HfZr3SSe7 (P3m1)

The starting structure is that of ZrSe2 (P-3m1), with 1/4 of the Zr replaced by Hf and 1/8 of the Se replaced by S in one ordered arrangement.

Structure relaxed by PBE+D3(BJ) in our DFT code. Also run on that structure: the hybrid HSE06@PBE (GPAW). Relaxed separately: the machine-learned potential PET-OMat-S+D3(BJ).

Computing times, on virtual CPUs of a shared Intel Xeon (Granite Rapids) server
Method | k-points | One run
PBE+D3(BJ) (our DFT code) | 10×10×1 | not given
GLLB-SC (GPAW) | 10×10×1 | 5.7 min on 2 CPUs
HSE06@PBE (GPAW) | 6×6×1 | 4.2 min on 4 CPUs
PET-OMat-S+D3(BJ) | n/a | under 1 s on 1 CPU
One run is the wall time to compute the 12-atom cell from scratch, at fixed geometry with those k-points, plus any analysis of its bands, orbitals and charges, which differs between methods.

The formation energy's elemental references include the S8 molecule.

The crystal is trigonal (P3m1). Its primitive cell in fractional coordinates:
a, b, c = 3.719, 3.719, 24.045 Å; α, β, γ = 90°, 90°, 120°
S 0.3333 0.6667 0.063
Se 0.6667 0.3333 0.1808
Se 0.6667 0.3333 0.4323
Se 0.3333 0.6667 0.3144
Se 0.6667 0.3333 0.6854
Se 0.3333 0.6667 0.5659
Se 0.6667 0.3333 0.9373
Se 0.3333 0.6667 0.8174
Zr 0 0 0.0052
Zr 0 0 0.2476
Zr 0 0 0.4991
Hf 0 0 0.7514

Hf has 6 Se at 2.67 Å.

At 0 K, PET-OMat-S+D3(BJ) finds no imaginary vibration in a supercell of 48 atoms.

Band gap (eV): PBE+D3(BJ) gives 0.14, HSE06@PBE gives 0.97
Formation energy (eV/atom): PBE+D3(BJ) gives −1.382, PET-OMat-S+D3(BJ) gives −1.385
Volume per atom (Å³): PBE+D3(BJ) gives 24.00, PET-OMat-S+D3(BJ) gives 24.03
Bulk modulus (GPa): PET-OMat-S+D3(BJ) gives 41

The tight-binding model GFN1-xTB has no result, as it failed a test of convergence.